Computed properties of W2PtSe2Te4 (P3m1)

W2PtSe2Te4 was modelled from Cr2PtSe2Te4 (P3m1; itself made from CrTe2 by substitution) by replacing Cr by W.

How was it computed?
We optimised the atoms and lattice with plane-wave rev-vdW-DF2 in VASP, keeping the symmetry.

Computing times, on virtual CPUs of a shared server
Method | k-points | One run
rev-vdW-DF2 (VASP) | 10×10×2 | 2.7 min on 12 CPUs
r2SCAN (VASP) | 10×10×2 | 16 min on 2 CPUs
HSEsol (VASP) | 6×6×1 | 6.3 min on 8 CPUs
One run is the wall time to compute the 9-atom cell from scratch, at fixed geometry with those k-points, plus any analysis of its bands, orbitals and charges, which differs between methods.

The cell's proportions changed by 32% as it relaxed. A machine-learned potential finds that this structure, once disturbed, distorts and gains at least 120 meV per atom. The density of states is a broadened average over interpolated bands, and can be 20% or more from the value at the Fermi level itself.

Where are the atoms?
The crystal is trigonal (P3m1). Its primitive cell in fractional coordinates:
a, b, c = 3.553, 3.553, 20.26 Å; α, β, γ = 90°, 90°, 120°
W 0 0 0.5148
W 0 0 0.8377
Se 0.6667 0.3333 0.5913
Se 0.6667 0.3333 0.9143
Te 0.3333 0.6667 0.0719
Te 0.6667 0.3333 0.2437
Te 0.3333 0.6667 0.4228
Te 0.3333 0.6667 0.746
Pt 0 0 0.1574

What does the calculation predict?
Formation energy (eV/atom): rev-vdW-DF2 gives −0.057
Volume per atom (Å³): rev-vdW-DF2 gives 24.61
Density of states at E_F (states/eV per atom): rev-vdW-DF2 gives 0.41

It has no band gap in rev-vdW-DF2, and the states at the Fermi level are mainly W d and Te p.